Relaxed structures: Nb3Mo13

In Nb3Mo13, one Mo atom in 26 (site 6 of 7) was replaced by Mn or Re. All runs used one cell of 32 atoms, in which the atoms and the lattice relaxed.

Nb3Mo13 (Amm2), relaxed in r2SCAN+rVV10:
{"group": "Amm2", "cell": {"a": 8.954, "b": 6.352, "c": 8.953}, "sites": [["Mo", "2a", 0, 0, 0.4997], ["Mo", "2b", 0.5, 0, 0.4997], ["Mo", "2b", 0.5, 0, 0], ["Mo", "4c", 0.251, 0, 0.2498], ["Mo", "4d", 0, 0.2476, 0.2498], ["Mo", "4e", 0.5, 0.2476, 0.2498], ["Mo", "8f", 0.2526, 0.2488, 0.4998], ["Nb", "2a", 0, 0, 0.9998], ["Nb", "4c", 0.251, 0, 0.7498]]}

Mn substituting for Mo (site 6 of 7) in Nb3Mo13 (Amm2), 1 in 26, relaxed in r2SCAN:
32
Lattice="0 6.3471 0.0001 0 -0.0002 -8.9505 -8.9483 0 0" pbc="T T T"
Nb 0 -0.001 -8.948
Mo -6.679 1.597 -8.944
Mo -2.269 1.597 -8.944
Mo -4.474 3.178 -8.941
Mo 0 3.173 -8.94
Mo -6.671 4.757 -8.936
Mo -2.277 4.757 -8.936
Mo -4.474 6.329 -8.923
Mo -4.474 1.556 -6.715
Mo 0 1.571 -6.715
Nb -6.666 3.194 -6.714
Nb -2.283 3.194 -6.714
Mn -4.474 4.768 -6.714
Mo 0 4.774 -6.715
Mo -6.689 6.344 -6.714
Mo -2.259 6.344 -6.714
Mo 0 0.001 -4.482
Mo -6.679 1.58 -4.486
Mo -2.269 1.58 -4.486
Mo -4.474 3.18 -4.488
Nb 0 3.175 -4.489
Mo -6.671 4.77 -4.493
Mo -2.277 4.77 -4.493
Mo -4.474 6.331 -4.505
Mo -4.474 1.603 -2.24
Mo 0 1.602 -2.24
Mo -6.699 3.172 -2.238
Mo -2.249 3.172 -2.238
Mo -4.474 4.743 -2.24
Mo 0 4.745 -2.239
Nb -6.694 6.345 -2.239
Nb -2.254 6.345 -2.239

Mn substituting for Mo (site 6 of 7) in Nb3Mo13 (Amm2), 1 in 26, relaxed in PBEsol:
32
Lattice="0 6.3013 0.0002 0 -0.0003 -8.8894 -8.8846 0 0" pbc="T T T"
Nb 0 -0.001 -8.885
Mo -6.634 1.584 -8.882
Mo -2.251 1.584 -8.882
Mo 0 3.15 -8.882
Mo -4.442 3.155 -8.883
Mo -6.626 4.722 -8.875
Mo -2.258 4.722 -8.875
Mo -4.442 6.286 -8.862
Mo -4.442 1.548 -6.669
Mo 0 1.563 -6.669
Nb -6.621 3.169 -6.669
Nb -2.263 3.169 -6.669
Mn -4.442 4.732 -6.669
Mo 0 4.739 -6.669
Mo -6.642 6.298 -6.667
Mo -2.243 6.298 -6.667
Mo 0 0.001 -4.453
Mo -6.634 1.569 -4.455
Mo -2.25 1.569 -4.455
Mo -4.442 3.156 -4.454
Nb 0 3.152 -4.455
Mo -6.627 4.734 -4.462
Mo -2.258 4.734 -4.462
Mo -4.442 6.287 -4.475
Mo -4.442 1.589 -2.224
Mo 0 1.589 -2.224
Mo -6.652 3.15 -2.222
Mo -2.233 3.15 -2.222
Mo -4.442 4.71 -2.224
Mo 0 4.712 -2.224
Nb -6.647 6.299 -2.225
Nb -2.237 6.299 -2.225

Mn substituting for Mo (site 6 of 7) in Nb3Mo13 (Amm2), 1 in 26, relaxed in r2SCAN+rVV10:
32
Lattice="0 6.3325 0.0001 0 -0.0001 -8.9291 -8.9269 0 0" pbc="T T T"
Nb 0 -0.001 -8.927
Mo -6.664 1.593 -8.922
Mo -2.263 1.593 -8.922
Mo -4.463 3.171 -8.92
Mo 0 3.166 -8.919
Mo -6.655 4.746 -8.915
Mo -2.272 4.746 -8.915
Mo -4.463 6.315 -8.901
Mo -4.463 1.553 -6.699
Mo 0 1.568 -6.699
Nb -6.65 3.187 -6.698
Nb -2.277 3.187 -6.698
Mn -4.463 4.757 -6.698
Mo 0 4.763 -6.699
Mo -6.673 6.329 -6.698
Mo -2.254 6.329 -6.698
Mo 0 0.001 -4.471
Mo -6.664 1.577 -4.475
Mo -2.263 1.577 -4.475
Mo -4.463 3.173 -4.477
Nb 0 3.167 -4.478
Mo -6.656 4.759 -4.483
Mo -2.271 4.759 -4.483
Mo -4.463 6.317 -4.495
Mo -4.463 1.599 -2.234
Mo 0 1.598 -2.235
Mo -6.683 3.165 -2.233
Mo -2.244 3.165 -2.233
Mo -4.463 4.732 -2.234
Mo 0 4.734 -2.234
Nb -6.678 6.33 -2.234
Nb -2.249 6.33 -2.234

Mn substituting for Mo (site 6 of 7) in Nb3Mo13 (Amm2), 1 in 26, relaxed in HSE06:
32
Lattice="0 6.3138 0.0004 0 -0.0006 -8.9043 -8.9139 0 0" pbc="T T T"
Mo -6.652 1.589 -8.898
Mo -2.262 1.589 -8.898
Mo -4.457 3.159 -8.893
Mo 0 3.156 -8.89
Mo -6.644 4.732 -8.893
Mo -2.269 4.732 -8.893
Mo -4.457 6.29 -8.876
Mo -4.457 1.543 -6.681
Mo 0 1.558 -6.681
Nb -6.636 3.18 -6.678
Nb -2.277 3.18 -6.678
Mn -4.457 4.741 -6.679
Mo 0 4.748 -6.681
Mo -6.665 6.311 -6.681
Mo -2.249 6.311 -6.681
Mo 0 0.001 -4.454
Mo -6.651 1.572 -4.463
Mo -2.263 1.572 -4.463
Mo -4.457 3.164 -4.467
Nb 0 3.158 -4.469
Mo -6.646 4.747 -4.467
Mo -2.268 4.747 -4.467
Mo -4.457 6.295 -4.482
Mo -4.457 1.597 -2.228
Mo 0 1.595 -2.229
Mo -6.674 3.155 -2.227
Mo -2.24 3.155 -2.227
Mo -4.457 4.718 -2.228
Mo 0 4.719 -2.228
Nb -6.668 6.312 -2.226
Nb -2.246 6.312 -2.226
Nb 0 0 -0.002

Re substituting for Mo (site 6 of 7) in Nb3Mo13 (Amm2), 1 in 26, relaxed in r2SCAN:
32
Lattice="0 6.3621 0.0003 0 -0.0005 -8.9702 -8.9705 0 0" pbc="T T T"
Mo 0 3.18 -8.969
Mo -6.699 4.764 -8.967
Mo -2.271 4.764 -8.967
Mo -4.485 6.36 -8.963
Mo -6.718 0 -6.729
Mo -2.253 0 -6.729
Mo -4.485 1.573 -6.73
Mo 0 1.574 -6.729
Nb -6.712 3.183 -6.729
Nb -2.259 3.183 -6.729
Re -4.485 4.784 -6.729
Mo 0 4.787 -6.729
Mo 0 0 -4.488
Mo -6.702 1.583 -4.489
Mo -2.268 1.583 -4.489
Mo -4.485 3.182 -4.487
Nb 0 3.182 -4.49
Mo -6.7 4.78 -4.492
Mo -2.271 4.78 -4.492
Mo -4.485 6.361 -4.494
Mo -4.485 1.607 -2.245
Mo 0 1.606 -2.244
Mo -6.717 3.181 -2.244
Mo -2.253 3.181 -2.244
Mo -4.485 4.755 -2.244
Mo 0 4.756 -2.244
Nb -6.716 6.36 -2.244
Nb -2.255 6.36 -2.244
Mo -6.702 1.599 0
Mo -2.268 1.599 0
Mo -4.485 3.181 -0.001
Nb 0 6.36 -0.001

Re substituting for Mo (site 6 of 7) in Nb3Mo13 (Amm2), 1 in 26, relaxed in PBEsol:
32
Lattice="0 6.3169 0.0003 0 -0.0005 -8.9097 -8.9064 0 0" pbc="T T T"
Mo -4.453 -0.001 -8.903
Mo -6.654 4.731 -8.906
Mo -2.252 4.731 -8.906
Mo -6.671 0.001 -6.683
Mo -2.235 0.001 -6.683
Mo -4.453 1.564 -6.684
Mo 0 1.565 -6.684
Nb -6.666 3.16 -6.685
Nb -2.241 3.16 -6.685
Re -4.453 4.749 -6.684
Mo 0 4.751 -6.684
Mo -4.453 0 -4.464
Mo 0 0 -4.46
Mo -6.657 1.573 -4.458
Mo -2.249 1.573 -4.458
Mo -4.453 3.158 -4.454
Nb 0 3.159 -4.457
Mo -6.654 4.745 -4.462
Mo -2.252 4.745 -4.462
Mo -4.453 1.593 -2.229
Mo 0 1.592 -2.229
Mo -6.67 3.159 -2.228
Mo -2.236 3.159 -2.228
Mo -4.453 4.723 -2.229
Mo 0 4.724 -2.229
Nb -6.668 6.316 -2.23
Nb -2.238 6.316 -2.23
Mo -6.657 1.586 0
Mo -2.249 1.586 0
Mo -4.453 3.158 -0.004
Mo 0 3.158 -0.001
Nb 0 6.316 0.001

Re substituting for Mo (site 6 of 7) in Nb3Mo13 (Amm2), 1 in 26, relaxed in r2SCAN+rVV10:
32
Lattice="0 6.3475 0.0003 0 -0.0004 -8.949 -8.9492 0 0" pbc="T T T"
Mo 0 3.173 -8.948
Mo -6.684 4.753 -8.945
Mo -2.265 4.753 -8.945
Mo -4.475 6.346 -8.942
Mo -6.702 0 -6.713
Mo -2.247 0 -6.713
Mo -4.475 1.57 -6.714
Mo 0 1.571 -6.714
Nb -6.696 3.176 -6.714
Nb -2.253 3.176 -6.714
Re -4.475 4.773 -6.713
Mo 0 4.776 -6.713
Mo 0 0 -4.478
Mo -6.687 1.58 -4.478
Mo -2.262 1.58 -4.478
Mo -4.475 3.174 -4.476
Nb 0 3.174 -4.479
Mo -6.684 4.769 -4.482
Mo -2.265 4.769 -4.482
Mo -4.475 6.347 -4.483
Mo -4.475 1.603 -2.239
Mo 0 1.602 -2.239
Mo -6.702 3.174 -2.238
Mo -2.248 3.174 -2.238
Mo -4.475 4.745 -2.239
Mo 0 4.745 -2.239
Nb -6.7 6.346 -2.239
Nb -2.249 6.346 -2.239
Mo -6.687 1.595 0
Mo -2.262 1.595 0
Mo -4.475 3.174 -0.001
Nb 0 6.346 -0.001

Re substituting for Mo (site 6 of 7) in Nb3Mo13 (Amm2), 1 in 26, relaxed in HSE06:
32
Lattice="0 6.3278 0.0005 0 -0.0006 -8.9244 -8.9326 0 0" pbc="T T T"
Mo -4.466 3.163 -8.923
Mo 0 3.163 -8.921
Mo -6.669 4.737 -8.921
Mo -2.263 4.737 -8.921
Mo -4.466 6.326 -8.919
Mo -6.69 0.001 -6.695
Mo -2.243 0.001 -6.695
Mo -4.466 1.563 -6.695
Mo 0 1.564 -6.695
Nb -6.683 3.166 -6.694
Nb -2.249 3.166 -6.694
Re -4.466 4.759 -6.694
Mo 0 4.763 -6.695
Mo 0 -0.001 -4.463
Mo -6.672 1.573 -4.466
Mo -2.261 1.573 -4.466
Mo -4.466 3.164 -4.466
Nb 0 3.165 -4.47
Mo -6.67 4.755 -4.469
Mo -2.263 4.755 -4.469
Mo -4.466 6.327 -4.468
Mo -4.466 1.599 -2.233
Mo 0 1.598 -2.233
Mo -6.689 3.164 -2.233
Mo -2.244 3.164 -2.233
Mo -4.466 4.728 -2.233
Mo 0 4.729 -2.233
Nb -6.687 6.326 -2.231
Nb -2.245 6.326 -2.231
Mo -6.672 1.591 0
Mo -2.261 1.591 0
Nb 0 6.326 -0.004
